Relaxed structures: Fe2BSb

In Fe2BSb, every Fe atom was replaced by Ru or Os. Each began in the structure of Fe2BSb, and the atoms and the lattice relaxed within its symmetry.

Fe2BSb (P21), spin-polarized, relaxed in RPBE (SIESTA):
{"group": "P2_1", "cell": {"a": 4.135, "b": 5.085, "c": 5.594, "beta": 95.62}, "sites": [["B", "2a", 0.3686, 0.4226, 0.0048], ["Fe", "2a", 0.1318, 0.7949, 0.0421], ["Fe", "2a", 0.3388, 0.1364, 0.76], ["Sb", "2a", 0.2201, 0.6462, 0.5588]]}

Ru2BSb (P21), relaxed in RPBE (SIESTA):
{"group": "P2_1", "cell": {"a": 4.328, "b": 5.268, "c": 5.673, "beta": 91.71}, "sites": [["B", "2a", 0.3871, 0.4358, 0.9878], ["Ru", "2a", 0.1387, 0.7782, 0.0253], ["Ru", "2a", 0.3526, 0.1444, 0.7325], ["Sb", "2a", 0.1735, 0.6416, 0.5736]]}

Os2BSb (P21), relaxed in RPBE (SIESTA):
{"group": "P2_1", "cell": {"a": 4.272, "b": 5.468, "c": 5.797, "beta": 93.48}, "sites": [["B", "2a", 0.3708, 0.4405, 0.9846], ["Os", "2a", 0.1439, 0.7826, 0.0095], ["Os", "2a", 0.341, 0.1446, 0.7565], ["Sb", "2a", 0.1932, 0.6323, 0.5607]]}

Os2BSb (P21), held on the lattice of Fe2BSb, relaxed in PBE (VASP):
{"group": "P2_1", "cell": {"a": 4.077, "b": 5.023, "c": 5.466, "beta": 94.71}, "sites": [["B", "2a", 0.3896, 0.4244, 0.9984], ["Os", "2a", 0.1148, 0.7963, 0.0248], ["Os", "2a", 0.3617, 0.1401, 0.7032], ["Sb", "2a", 0.1717, 0.6392, 0.5882]]}

Os2BSb (P21), held on the lattice of Fe2BSb, relaxed in RPBE (SIESTA):
{"group": "P2_1", "cell": {"a": 4.134, "b": 5.083, "c": 5.596, "beta": 95.59}, "sites": [["B", "2a", 0.3867, 0.4274, 0.9962], ["Os", "2a", 0.118, 0.7912, 0.0205], ["Os", "2a", 0.3523, 0.1412, 0.7221], ["Sb", "2a", 0.1886, 0.6402, 0.5788]]}
